Relaxed structures: Hf2Si

In Hf2Si, one Si atom in 8 was replaced by Be or Pd. All runs used one cell of 24 atoms, in which the atoms and the lattice relaxed.

Be substituting for Si in Hf2Si (I4/mcm), 1 in 8, relaxed in r2SCAN (VASP):
{"group": "I422", "cell": {"a": 9.258, "c": 10.297}, "sites": [["Be", "2a", 0, 0, 0], ["Hf", "16k", 0.0932, 0.2491, 0.3751], ["Hf", "16k", 0.0937, 0.2489, 0.8767], ["Si", "2b", 0, 0, 0.5], ["Si", "4c", 0, 0.5, 0], ["Si", "4d", 0, 0.5, 0.25], ["Si", "4e", 0, 0, 0.2434]]}

Be substituting for Si in Hf2Si (I4/mcm), 1 in 8, relaxed in PBEsol (GPAW):
{"group": "I422", "cell": {"a": 9.214, "c": 10.274}, "sites": [["Be", "2a", 0, 0, 0], ["Hf", "16k", 0.093, 0.249, 0.3751], ["Hf", "16k", 0.0933, 0.2488, 0.877], ["Si", "2b", 0, 0, 0.5], ["Si", "4c", 0, 0.5, 0], ["Si", "4d", 0, 0.5, 0.25], ["Si", "4e", 0, 0, 0.2432]]}

Be substituting for Si in Hf2Si (I4/mcm), 1 in 8, relaxed in rMS-RPBEl (VASP):
{"group": "I422", "cell": {"a": 9.259, "c": 10.311}, "sites": [["Be", "2a", 0, 0, 0], ["Hf", "16k", 0.0931, 0.2491, 0.3751], ["Hf", "16k", 0.0936, 0.2489, 0.8769], ["Si", "2b", 0, 0, 0.5], ["Si", "4c", 0, 0.5, 0], ["Si", "4d", 0, 0.5, 0.25], ["Si", "4e", 0, 0, 0.2433]]}

Pd substituting for Si in Hf2Si (I4/mcm), 1 in 8, relaxed in r2SCAN (VASP):
{"group": "I422", "cell": {"a": 9.267, "c": 10.413}, "sites": [["Hf", "16k", 0.0932, 0.2492, 0.3745], ["Hf", "16k", 0.0937, 0.2522, 0.8716], ["Pd", "2a", 0, 0, 0], ["Si", "2b", 0, 0, 0.5], ["Si", "4c", 0, 0.5, 0], ["Si", "4d", 0, 0.5, 0.25], ["Si", "4e", 0, 0, 0.2487]]}

Pd substituting for Si in Hf2Si (I4/mcm), 1 in 8, relaxed in PBEsol (GPAW):
{"group": "I422", "cell": {"a": 9.223, "c": 10.391}, "sites": [["Hf", "16k", 0.093, 0.2492, 0.3747], ["Hf", "16k", 0.0935, 0.252, 0.872], ["Pd", "2a", 0, 0, 0], ["Si", "2b", 0, 0, 0.5], ["Si", "4c", 0, 0.5, 0], ["Si", "4d", 0, 0.5, 0.25], ["Si", "4e", 0, 0, 0.2485]]}

Pd substituting for Si in Hf2Si (I4/mcm), 1 in 8, relaxed in rMS-RPBEl (VASP):
{"group": "I422", "cell": {"a": 9.269, "c": 10.424}, "sites": [["Hf", "16k", 0.0929, 0.249, 0.3744], ["Hf", "16k", 0.0938, 0.2519, 0.872], ["Pd", "2a", 0, 0, 0], ["Si", "2b", 0, 0, 0.5], ["Si", "4c", 0, 0.5, 0], ["Si", "4d", 0, 0.5, 0.25], ["Si", "4e", 0, 0, 0.248]]}
